Orthorhombic LaHfAgN from first principles

LaHfAgN was built from LaZrAgN (Cmcm) by replacing Zr by Hf.

Structure relaxed by r2SCAN in the program VASP. Also run on that structure: AM05 (VASP). Relaxed separately: PBEsol (GPAW) and the machine-learned potential SevenNet-l3i5.

Computing times, on virtual CPUs of a shared Intel Xeon server
Method | k-points | One run
r2SCAN (VASP) | 11×9×11 | not given
PBEsol (GPAW) | 11×9×11 | 18 min on 8 CPUs
AM05 (VASP) | 11×9×11 | not given
OFR2 (VASP) | 11×9×11 | not given
SevenNet-l3i5 | n/a | under 1 s on 1 CPU
One run is the wall time to compute the 8-atom cell from scratch, at fixed geometry with those k-points, plus any analysis of its bands, orbitals and charges, which differs between methods.

The density of states is a broadened average over interpolated bands, and can be 20% or more from the value at the Fermi level itself.

The crystal is orthorhombic (Cmcm). Its primitive cell in extended XYZ format, in Å:
8
Lattice="0 0 3.4691 0 -4.4769 0 9.8894 0 1.7346" pbc="T T T"
N 5.703 -3.358 3.469
N 4.187 -1.119 1.735
Hf 4.297 -3.358 1.735
Hf 5.592 -1.119 3.469
Ag 0.866 -3.358 1.735
Ag 9.023 -1.119 3.469
La 7.714 -3.358 1.735
La 2.176 -1.119 3.469

Method | Formation energy (eV/atom) | Volume per atom (Å³) | Bulk modulus (GPa) | Density of states at E_F (states/eV per atom)
r2SCAN | −1.063 | 19.20 | n/a | 0.39
PBEsol | −0.997 | 18.64 | n/a | 0.49
SevenNet-l3i5 | −0.897 | 19.66 | 80 | n/a
AM05 | n/a | n/a | n/a | 0.48

It has no band gap in r2SCAN.

At 0 K, SevenNet-l3i5 finds no imaginary vibration in a supercell of 64 atoms.